Relaxed structures: Al7P5As2

One point defect at a time was put into Al7P5As2: Al vacancy (site 1 of 7); P-on-Al antisite (site 2 of 7). The perfect cell has 42 atoms. Its lattice was held, and the atoms relaxed.

Al7P5As2 (Cm), relaxed in r2SCAN:
{"group": "Cm", "cell": {"a": 17.049, "b": 3.915, "c": 9.583, "beta": 111.97}, "sites": [["Al", "2a", 0.0722, 0.5, 0.7173], ["Al", "2a", 0.1398, 0, 0.4319], ["Al", "2a", 0.2102, 0.5, 0.1381], ["Al", "2a", 0.2861, 0, 0.849], ["Al", "2a", 0.3618, 0.5, 0.5742], ["Al", "2a", 0.4309, 0, 0.2888], ["Al", "2a", 0.4989, 0.5, 0.0006], ["As", "2a", 0.2147, 0.5, 0.3958], ["As", "2a", 0.2857, 0, 0.1037], ["P", "2a", 0.0685, 0.5, 0.9633], ["P", "2a", 0.1421, 0, 0.6811], ["P", "2a", 0.358, 0.5, 0.819], ["P", "2a", 0.4314, 0, 0.5372], ["P", "2a", 0.4997, 0.5, 0.2502]]}

Al7P5As2 (Cm), relaxed in PBEsol:
{"group": "Cm", "cell": {"a": 17.024, "b": 3.911, "c": 9.57, "beta": 111.96}, "sites": [["Al", "2a", 0.0723, 0.5, 0.7177], ["Al", "2a", 0.1397, 0, 0.4321], ["Al", "2a", 0.2099, 0.5, 0.1378], ["Al", "2a", 0.2861, 0, 0.8484], ["Al", "2a", 0.3622, 0.5, 0.5742], ["Al", "2a", 0.431, 0, 0.2889], ["Al", "2a", 0.4988, 0.5, 0.0006], ["As", "2a", 0.2149, 0.5, 0.3961], ["As", "2a", 0.2856, 0, 0.1034], ["P", "2a", 0.0682, 0.5, 0.9632], ["P", "2a", 0.1421, 0, 0.6814], ["P", "2a", 0.358, 0.5, 0.8188], ["P", "2a", 0.4316, 0, 0.5373], ["P", "2a", 0.4996, 0.5, 0.2501]]}

Al7P5As2 (Cm), relaxed in HSE06:
{"group": "Cm", "cell": {"a": 17.047, "b": 3.914, "c": 9.581, "beta": 111.97}, "sites": [["Al", "2a", 0.0723, 0.5, 0.7175], ["Al", "2a", 0.1397, 0, 0.432], ["Al", "2a", 0.21, 0.5, 0.1379], ["Al", "2a", 0.2861, 0, 0.8486], ["Al", "2a", 0.362, 0.5, 0.5743], ["Al", "2a", 0.431, 0, 0.289], ["Al", "2a", 0.4989, 0.5, 0.0006], ["As", "2a", 0.2148, 0.5, 0.3959], ["As", "2a", 0.2857, 0, 0.1035], ["P", "2a", 0.0683, 0.5, 0.9632], ["P", "2a", 0.1421, 0, 0.6812], ["P", "2a", 0.358, 0.5, 0.8189], ["P", "2a", 0.4315, 0, 0.5373], ["P", "2a", 0.4996, 0.5, 0.2501]]}

A neutral Al vacancy (site 1 of 7) in Al7P5As2 (Cm), 42-atom cell, spin-polarized, relaxed in r2SCAN:
41
Lattice="-3.5872 0 8.8863 -8.5247 -5.8728 -0.0021 8.5247 -5.8728 0.0021" pbc="T T T"
P -1.318 -9.756 0.336
P -1.298 -5.873 0.321
P -1.318 -1.99 0.336
Al -5.427 -7.833 1.336
Al 3.105 -5.873 1.343
Al -5.427 -3.913 1.336
P 1.774 -7.828 1.607
P 1.774 -3.918 1.607
P -6.718 -5.873 1.653
Al -2.239 -9.801 2.512
Al -2.248 -5.873 2.505
Al -2.239 -1.944 2.512
P -3.565 -7.833 2.831
P 4.953 -5.873 2.837
P -3.565 -3.913 2.831
Al 0.826 -7.83 3.781
Al -7.727 -5.873 3.779
Al 0.826 -3.916 3.781
P -0.498 -9.784 4.124
P -0.492 -5.873 4.107
P -0.498 -1.962 4.124
Al -4.422 -7.836 5.045
Al -4.422 -3.91 5.045
Al 4.097 -5.873 5.056
As 2.691 -7.83 5.365
As -5.83 -5.873 5.352
As 2.691 -3.915 5.365
Al -1.379 -9.779 6.34
Al -1.376 -5.873 6.313
Al -1.379 -1.967 6.34
P -11.187 -5.873 6.612
P -2.687 -7.824 6.663
P -2.687 -3.922 6.663
Al 1.869 -7.808 7.66
Al -6.673 -5.873 7.657
Al 1.869 -3.938 7.66
As -8.072 -7.838 7.968
As 0.433 -5.873 7.961
As -8.072 -3.907 7.968
Al -3.561 -7.841 8.881
Al -3.561 -3.904 8.881

A neutral Al vacancy (site 1 of 7) in Al7P5As2 (Cm), 42-atom cell, spin-polarized, relaxed in PBEsol (doubtful):
41
Lattice="-3.5811 0 8.8745 -8.5119 -5.8667 -0.0027 8.5119 -5.8667 0.0027" pbc="T T T"
P -1.199 -9.851 0.328
P -1.288 -5.867 0.315
P -1.199 -1.883 0.328
Al -5.476 -7.781 1.326
Al -5.476 -3.953 1.326
Al 3.107 -5.867 1.367
P -6.896 -5.867 1.487
P 1.77 -7.821 1.612
P 1.77 -3.912 1.612
Al -2.226 -9.782 2.462
Al -2.254 -5.867 2.49
Al -2.226 -1.952 2.462
P -3.584 -7.814 2.797
P 4.969 -5.867 2.843
P -3.584 -3.919 2.797
Al -7.723 -5.867 3.708
Al 0.819 -7.826 3.785
Al 0.819 -3.907 3.785
P -0.514 -9.779 4.117
P -0.496 -5.867 4.103
P -0.514 -1.954 4.117
Al -4.406 -7.826 5.026
Al -4.406 -3.907 5.026
Al 4.179 -5.867 5.102
As -5.838 -5.867 5.319
As 2.703 -7.809 5.367
As 2.703 -3.925 5.367
Al -1.412 -9.819 6.339
Al -1.367 -5.867 6.313
Al -1.412 -1.915 6.339
P -2.678 -7.821 6.654
P -2.678 -3.912 6.654
P -11.238 -5.867 6.835
Al -6.656 -5.867 7.636
Al 1.931 -7.797 7.689
Al 1.931 -3.937 7.689
As -8.061 -7.835 7.955
As 0.452 -5.867 7.968
As -8.061 -3.898 7.955
Al -3.563 -7.853 8.874
Al -3.563 -3.881 8.874

A neutral Al vacancy (site 1 of 7) in Al7P5As2 (Cm), 42-atom cell, spin-polarized, relaxed in HSE06:
41
Lattice="-3.5864 0 8.8845 -8.5233 -5.8716 -0.0022 8.5233 -5.8716 0.0022" pbc="T T T"
P -1.313 -9.759 0.339
P -1.294 -5.872 0.323
P -1.313 -1.984 0.339
Al -5.427 -7.833 1.338
Al 3.103 -5.872 1.345
Al -5.427 -3.91 1.338
P 1.772 -7.826 1.609
P 1.772 -3.917 1.609
P -6.723 -5.872 1.652
Al -2.241 -9.798 2.514
Al -2.249 -5.872 2.503
Al -2.241 -1.945 2.514
P -3.565 -7.831 2.828
P 4.952 -5.872 2.835
P -3.565 -3.912 2.828
Al 0.821 -7.828 3.78
Al -7.729 -5.872 3.781
Al 0.821 -3.915 3.78
P -0.5 -9.781 4.123
P -0.495 -5.872 4.106
P -0.5 -1.962 4.123
Al -4.419 -7.832 5.041
Al 4.092 -5.872 5.048
Al -4.419 -3.911 5.041
As 2.69 -7.83 5.363
As -5.83 -5.872 5.35
As 2.69 -3.913 5.363
Al -1.374 -9.77 6.339
Al -1.377 -5.872 6.312
Al -1.374 -1.973 6.339
P -11.178 -5.872 6.595
P -2.688 -7.822 6.662
P -2.688 -3.922 6.662
Al 1.87 -7.806 7.66
Al -6.667 -5.872 7.656
Al 1.87 -3.937 7.66
As -8.069 -7.837 7.969
As 0.432 -5.872 7.961
As -8.069 -3.906 7.969
Al -3.558 -7.838 8.879
Al -3.558 -3.905 8.879

A neutral P-on-Al antisite (site 2 of 7) in Al7P5As2 (Cm), 42-atom cell, spin-polarized, relaxed in r2SCAN:
42
Lattice="-3.5872 0 8.8863 -8.5247 -5.8728 -0.0021 8.5247 -5.8728 0.0021" pbc="T T T"
Al -8.493 -5.871 0.003
Al 0.032 -3.917 0.005
P -1.296 -9.791 0.322
P -1.296 -5.87 0.322
P -1.241 -1.958 0.399
Al -5.417 -7.83 1.346
Al 3.105 -5.888 1.368
Al -5.419 -3.9 1.366
P 1.756 -7.83 1.594
P -6.739 -5.865 1.612
P 1.785 -3.923 1.614
Al -2.248 -9.788 2.504
Al -2.248 -5.873 2.504
Al -2.235 -1.958 2.538
P -3.567 -7.83 2.833
P 4.966 -5.875 2.841
P -3.559 -3.913 2.839
Al 0.8 -7.83 3.76
Al -7.698 -5.875 3.781
Al 0.827 -3.913 3.783
P -0.496 -9.792 4.105
P -0.496 -5.868 4.105
P -0.484 -1.958 4.133
Al -4.43 -7.83 5.04
Al 4.107 -5.868 5.049
Al -4.418 -3.92 5.047
As 2.7 -7.83 5.277
As -5.831 -5.87 5.367
As 2.694 -3.919 5.369
Al -1.391 -9.783 6.302
Al -1.391 -5.878 6.302
Al -1.369 -1.958 6.334
P -2.694 -7.83 6.65
P -2.686 -3.913 6.668
P -2.686 -0.003 6.668
P 1.858 -7.83 7.664
Al -6.664 -5.867 7.655
Al 1.861 -3.922 7.657
As -8.077 -7.83 7.973
As 0.402 -5.856 7.971
As -8.123 -3.932 7.969
Al -3.574 -7.83 8.864

A neutral P-on-Al antisite (site 2 of 7) in Al7P5As2 (Cm), 42-atom cell, spin-polarized, relaxed in PBEsol (doubtful):
42
Lattice="-3.5811 0 8.8745 -8.5119 -5.8667 -0.0027 8.5119 -5.8667 0.0027" pbc="T T T"
P -1.286 -9.773 0.33
P -1.286 -5.871 0.33
P -1.308 -1.956 0.323
Al -5.416 -7.822 1.341
Al 3.091 -5.871 1.375
Al -5.421 -3.907 1.372
P 1.767 -7.822 1.62
P -6.75 -5.871 1.595
P 1.762 -3.907 1.598
Al -2.247 -9.774 2.505
Al -2.247 -5.87 2.505
Al -2.268 -1.956 2.509
P -3.563 -7.822 2.824
P 4.947 -5.862 2.843
P -3.565 -3.916 2.84
Al 0.8 -7.822 3.781
Al -7.694 -5.871 3.766
Al 0.818 -3.907 3.769
P -0.493 -9.782 4.102
P -0.493 -5.862 4.102
P -0.501 -1.956 4.09
Al -4.406 -7.822 5.034
Al 4.113 -5.847 5.058
Al -4.399 -3.93 5.055
As 2.705 -7.822 5.343
As -5.824 -5.872 5.351
As 2.688 -3.906 5.353
Al -1.371 -9.766 6.299
Al -1.371 -5.878 6.299
Al -1.368 -1.956 6.3
P -2.677 -7.822 6.656
P -11.176 -5.863 6.657
P -2.664 -3.915 6.66
Al -6.634 -5.881 7.644
Al 1.878 -3.897 7.647
P 1.846 -7.822 7.662
As -8.075 -7.822 7.952
As 0.439 -5.844 7.973
As -8.073 -3.934 7.97
Al -3.565 -11.726 8.857
Al -3.551 -7.822 8.871
Al -3.565 -3.919 8.857
